Tetragonal Ti2Ni2AlBi from first principles

The starting structure is a calculated one from the Open Quantum Materials Database.

We optimised the atoms and lattice with plane-wave PBEsol, keeping the symmetry. We then ran the hybrid HSE06 and the hybrid HISS+SOC on the result. For comparison we relaxed it with the machine-learned potential MACE-MPA-0.

Computing times, on virtual CPUs of a shared AMD EPYC server
Method | k-points | One run
PBEsol | 6×6×6 | 73 s on 1 CPU
r2SCAN | 6×6×6 | 72 s on 1 CPU
HSE06 | 3×3×3 | 2.3 min on 1 CPU
HISS+SOC | 3×3×3 | 7 min on 4 CPUs
MACE-MPA-0 | n/a | under 1 s on 1 CPU
One run is the wall time to compute the 12-atom cell from scratch, at fixed geometry with those k-points, plus any analysis of its bands, orbitals and charges, which differs between methods. Semilocal runs correct the energies, forces and stresses of HSE06 and HISS+SOC for a coarse k-mesh, and a single run's time leaves them out.

The properties listed below are for a state with no moment on Ni. HISS is a doubly range-separated hybrid on PBE, with exact exchange only at middle range. The HSE06 k-mesh is coarse, which can put its gap about 0.1 eV off.

Tetragonal, I-42d (No. 122), with a = 5.842 Å, c = 11.667 Å
Al 4a (0, 0, 0)
Ti 8c (0, 0, 0.2417)
Ni 8d (1/4, 0.268, 0.3750)
Bi 4b (0, 0, 1/2)

Property | Method and value
Band gap (eV) | PBEsol gives 0.51, HSE06 gives 0.68, HISS+SOC gives 0.61
Formation energy (eV/atom) | PBEsol gives −0.436, MACE-MPA-0 gives −0.350
Volume per atom (Å³) | PBEsol gives 16.59, MACE-MPA-0 gives 17.27
Bulk modulus (GPa) | PBEsol gives 129, MACE-MPA-0 gives 108
Harmonic-mean electron mass (m_e) | PBEsol gives 0.729, HSE06 gives 0.548, HISS+SOC gives 0.517
Harmonic-mean hole mass (m_e) | HSE06 gives 1.03, HISS+SOC gives 0.86
Shear modulus (GPa) | PBEsol gives 71, MACE-MPA-0 gives 51
Debye temperature from elasticity (K) | PBEsol gives 400, MACE-MPA-0 gives 342
Highest TO phonon at Γ (cm⁻¹) | PBEsol gives 352, MACE-MPA-0 gives 298

In PBEsol the gap is direct; the valence edge is mainly Ti d; the conduction edge is mainly Ti d and Ni d.

At 0 K, PBEsol finds no imaginary vibration at the zone centre.